Relaxed structures: Bi2InSbTe6

Sheets with different numbers of (001) layers were taken from layered Bi2InSbTe6, stacked as in the bulk. Indices refer to the conventional cell of the ordered crystal (Pm). Each sheet stands free in vacuum, and its atoms and in-plane lattice relaxed.

A sheet of Bi2InSbTe6 (Pm), 1 layer, relaxed in PBE+D3(BJ) (VASP):
10
Lattice="7.387 0 0 0 4.2974 0 0 0 20.4263" pbc="T T F"
Te 2.446 0 6.49
Te 6.124 2.149 6.542
In 4.908 0 8.114
Sb 1.203 2.149 8.135
Te 3.759 2.149 10.045
Te 7.336 0 10.089
Bi 2.477 0 12.142
Bi 6.167 2.149 12.168
Te 4.927 0 13.95
Te 1.281 2.149 13.925

A sheet of Bi2InSbTe6 (Pm), 2 layers, relaxed in PBE+D3(BJ) (VASP):
20
Lattice="7.4133 0 0 0 4.3125 0 0 0 30.4565" pbc="T T F"
Te 2.481 0 6.492
Te 6.182 2.156 6.553
In 4.952 0 8.11
Sb 1.243 2.156 8.138
Te 3.818 2.156 10.036
Te 0.005 0 10.095
Bi 2.536 0 12.12
Bi 6.231 2.156 12.153
Te 4.999 0 13.944
Te 1.327 2.156 13.909
Te 0.122 0 16.52
Te 3.814 2.156 16.59
In 2.586 0 18.174
Sb 6.287 2.156 18.17
Te 5.051 0 20.121
Te 1.44 2.156 20.08
Bi 0.155 0 22.19
Bi 3.858 2.156 22.184
Te 2.627 0 23.968
Te 6.365 2.156 23.951
